WCo3Si4 (R3)

This crystal was derived from RuCo3Si4 (R3; itself made from CoSi by substitution) by replacing Ru by W.

How was it computed?
PBEsol: plane-wave DFT (VASP), gave the structure
SevenNet-l3i5: machine-learned potential, relaxed for itself

Computing times, on virtual CPUs of a shared server
Method | k-points | One run
PBEsol (VASP) | 8×8×8 | 3.1 min on 1 CPU
SevenNet-l3i5 | n/a | under 1 s on 1 CPU
One run is the wall time to compute the 8-atom cell from scratch, at fixed geometry with those k-points, plus any analysis of its bands, orbitals and charges, which differs between methods.

The density of states is a broadened average over interpolated bands, and can be 20% or more from the value at the Fermi level itself. The properties listed below are for a state with no moment on Co.

Where are the atoms?
The crystal is trigonal (R3). Its primitive cell in fractional coordinates:
a, b, c = 4.553, 4.553, 4.553 Å; α, β, γ = 89.24°, 89.24°, 89.24°
Si 0.3323 0.8531 0.1448
Si 0.6685 0.6685 0.6685
Si 0.1448 0.3323 0.8531
Si 0.8531 0.1448 0.3323
Co 0.6431 0.134 0.8601
Co 0.8601 0.6431 0.134
Co 0.134 0.8601 0.6431
W 0.3642 0.3642 0.3642

What does the calculation predict?
Property | Method and value
Formation energy (eV/atom) | PBEsol gives −0.455, SevenNet-l3i5 gives −0.465
Volume per atom (Å³) | PBEsol gives 11.79, SevenNet-l3i5 gives 12.08
Bulk modulus (GPa) | SevenNet-l3i5 gives 202
Density of states at E_F (states/eV per atom) | PBEsol gives 0.74

It has no band gap in PBEsol, and the states at the Fermi level are mainly Co d.

What is known of its stability?
At 0 K, SevenNet-l3i5 finds no imaginary vibration in a supercell of 64 atoms.